Relaxed structures: MgZn6O7

One point defect at a time was put into MgZn6O7: O vacancy (site 2 of 3); Zn vacancy (site 1 of 2); H interstitial. The perfect cell has 28 atoms. Its lattice was held, and the atoms relaxed.

MgZn6O7 (R3), relaxed in r2SCAN:
{"group": "R3", "cell": {"a": 8.518, "c": 7.886}, "sites": [["Mg", "3a", 0, 0, 0.428], ["O", "3a", 0, 0, 0.6769], ["O", "9b", 0.0478, 0.2371, 0.3455], ["O", "9b", 0.1425, 0.7139, 0.6789], ["Zn", "9b", 0.0471, 0.2389, 0.0952], ["Zn", "9b", 0.144, 0.7146, 0.4288]]}

MgZn6O7 (R3), relaxed in PBEsol:
{"group": "R3", "cell": {"a": 8.513, "c": 7.881}, "sites": [["Mg", "3a", 0, 0, 0.428], ["O", "3a", 0, 0, 0.6777], ["O", "9b", 0.0481, 0.238, 0.3451], ["O", "9b", 0.1424, 0.7138, 0.679], ["Zn", "9b", 0.0469, 0.2389, 0.095], ["Zn", "9b", 0.144, 0.7145, 0.429]]}

A neutral O vacancy (site 2 of 3) in MgZn6O7 (R3), 28-atom cell, relaxed in r2SCAN:
27
Lattice="4.2589 2.4589 -5.2571 -4.2589 2.4589 -5.2571 0 4.9177 5.2571" pbc="T T T"
O -0.015 4.918 -7.951
Zn 3.044 3.847 -5.972
Mg -0.008 4.946 -5.973
Zn -0.603 8.085 -5.991
O -0.612 3.173 -5.367
O 1.832 5.278 -5.35
O -1.218 6.349 -5.277
Zn -0.629 3.185 -3.391
Zn -3.645 4.184 -3.419
Zn 1.814 5.224 -3.367
Zn 1.21 8.461 -3.412
Zn 2.411 1.895 -3.274
Zn -1.317 6.524 -3.276
O -1.214 1.407 -2.711
O 1.235 3.441 -2.728
O -1.821 4.639 -2.749
O 3.66 5.613 -2.723
O 0.614 6.679 -2.733
Zn -2.368 7.731 -0.994
Zn -1.813 4.574 -0.775
Zn 0.617 6.681 -0.751
Zn 1.238 3.499 -0.747
O 0.654 1.703 -0.144
O 0.017 4.909 -0.081
O -3.01 6.026 -0.141
O 2.43 7.006 -0.018
Mg -0.066 4.904 1.864

A neutral O vacancy (site 2 of 3) in MgZn6O7 (R3), 28-atom cell, relaxed in PBEsol:
27
Lattice="4.2566 2.4576 -5.2543 -4.2566 2.4576 -5.2543 0 4.9151 5.2543" pbc="T T T"
O -0.015 4.914 -7.953
Zn 3.043 3.846 -5.969
Mg -0.008 4.945 -5.969
Zn -0.605 8.081 -5.986
O -0.614 3.166 -5.363
O 1.837 5.277 -5.344
O -1.223 6.35 -5.268
Zn -0.63 3.183 -3.388
Zn -3.642 4.182 -3.419
Zn 1.816 5.221 -3.364
Zn 1.21 8.455 -3.412
Zn 2.411 1.896 -3.274
Zn -1.316 6.522 -3.271
O -1.216 1.41 -2.706
O 1.234 3.438 -2.728
O -1.821 4.638 -2.748
O 3.658 5.604 -2.718
O 0.614 6.676 -2.733
Zn -2.366 7.725 -0.993
Zn -1.812 4.573 -0.775
Zn 0.615 6.677 -0.752
Zn 1.236 3.497 -0.747
O 0.655 1.7 -0.146
O 0.018 4.906 -0.087
O -3.009 6.022 -0.143
O 2.427 7.003 -0.018
Mg -0.058 4.903 1.866

A neutral Zn vacancy (site 1 of 2) in MgZn6O7 (R3), 28-atom cell, spin-polarized, relaxed in r2SCAN:
27
Lattice="4.2589 2.4589 -5.2571 -4.2589 2.4589 -5.2571 0 4.9177 5.2571" pbc="T T T"
O 0.011 4.927 -7.97
Zn 3.021 3.862 -6.006
Mg 0.004 4.912 -6.007
O 1.822 5.259 -5.357
O -1.225 6.324 -5.36
O -0.736 3.299 -5.266
Zn 2.44 2.093 -3.387
Zn -0.603 3.163 -3.379
Zn -3.658 4.214 -3.402
Zn 1.838 5.266 -3.371
Zn -1.215 6.331 -3.371
Zn 1.215 8.44 -3.38
O 0.616 6.676 -2.932
O -1.222 1.417 -2.714
O 1.229 3.504 -2.719
O -1.844 4.576 -2.713
O 3.661 5.616 -2.714
O -2.441 7.726 -2.714
Zn 1.21 3.544 -0.752
Zn -1.802 4.57 -0.748
Zn 3.621 5.617 -0.75
Zn -2.396 7.71 -0.747
O 0.61 1.749 -0.12
O -3.043 5.964 -0.113
O -0.064 4.73 -0.022
O 2.606 7.064 -0.034
Mg -0.003 4.936 1.888

A neutral Zn vacancy (site 1 of 2) in MgZn6O7 (R3), 28-atom cell, spin-polarized, relaxed in PBEsol:
27
Lattice="4.2566 2.4576 -5.2543 -4.2566 2.4576 -5.2543 0 4.9151 5.2543" pbc="T T T"
O 0.015 4.925 -7.972
Zn 3.021 3.853 -5.998
Mg 0.002 4.907 -6.001
O 1.829 5.253 -5.355
O -1.233 6.326 -5.359
O -0.735 3.293 -5.256
Zn 2.442 2.096 -3.392
Zn -0.61 3.163 -3.377
Zn -3.655 4.211 -3.405
Zn 1.833 5.267 -3.368
Zn -1.205 6.331 -3.368
Zn 1.211 8.427 -3.38
O 0.618 6.67 -2.932
O -1.227 1.42 -2.708
O 1.225 3.5 -2.72
O -1.846 4.58 -2.709
O 3.656 5.604 -2.709
O -2.43 7.727 -2.71
Zn 1.204 3.544 -0.75
Zn -1.799 4.565 -0.746
Zn 3.618 5.617 -0.746
Zn -2.388 7.708 -0.742
O 0.611 1.748 -0.121
O -3.038 5.963 -0.12
O -0.066 4.729 -0.027
O 2.603 7.057 -0.034
Mg -0.001 4.933 1.886

A neutral H interstitial in MgZn6O7 (R3), 28-atom cell, relaxed in r2SCAN:
29
Lattice="4.2589 2.4589 -5.2571 -4.2589 2.4589 -5.2571 0 4.9177 5.2571" pbc="T T T"
O 0.01 4.939 -7.953
Zn 2.993 3.86 -6.041
Mg -0.018 4.979 -6.01
O -0.583 3.219 -5.41
O 1.796 5.274 -5.377
O -1.295 6.438 -5.336
Zn 2.493 2.093 -3.416
Zn -0.607 3.121 -3.45
Zn -3.622 4.19 -3.433
Zn 1.873 5.259 -3.407
Zn 1.231 8.469 -3.386
Zn -1.14 6.265 -3.157
O -1.183 1.382 -2.754
O 1.24 3.493 -2.821
O 3.707 5.635 -2.813
O -2.41 7.7 -2.797
O -1.804 4.515 -2.736
O 0.682 6.684 -2.742
Zn 1.011 3.402 -0.924
Zn 3.829 5.809 -0.909
Zn -1.784 4.538 -0.756
Zn 0.632 6.707 -0.771
Zn -2.384 7.738 -0.806
O 0.592 1.7 -0.139
O 0.066 4.916 -0.137
O -2.955 5.98 -0.104
O 2.476 6.975 -0.128
H 2.361 4.681 0.229
Mg 0.023 4.933 1.816

A neutral H interstitial in MgZn6O7 (R3), 28-atom cell, relaxed in PBEsol:
29
Lattice="4.2566 2.4576 -5.2543 -4.2566 2.4576 -5.2543 0 4.9151 5.2543" pbc="T T T"
O 0.012 4.935 -7.956
Zn 2.992 3.857 -6.036
Mg -0.023 4.985 -6.007
O -0.583 3.214 -5.405
O 1.8 5.273 -5.372
O -1.308 6.451 -5.326
Zn 2.494 2.089 -3.416
Zn -0.606 3.118 -3.447
Zn -3.616 4.187 -3.431
Zn 1.874 5.253 -3.405
Zn 1.231 8.463 -3.385
Zn -1.137 6.26 -3.162
O 1.241 3.487 -2.822
O 3.705 5.622 -2.808
O -2.403 7.696 -2.794
O -1.187 1.385 -2.748
O -1.8 4.512 -2.735
O 0.685 6.679 -2.743
Zn 1.012 3.395 -0.926
Zn 3.829 5.798 -0.905
Zn -1.776 4.535 -0.757
Zn 0.632 6.705 -0.774
Zn -2.381 7.731 -0.807
O 0.594 1.695 -0.139
O 0.073 4.914 -0.142
O -2.95 5.974 -0.104
O 2.475 6.969 -0.13
H 2.327 4.704 0.233
Mg 0.022 4.929 1.818
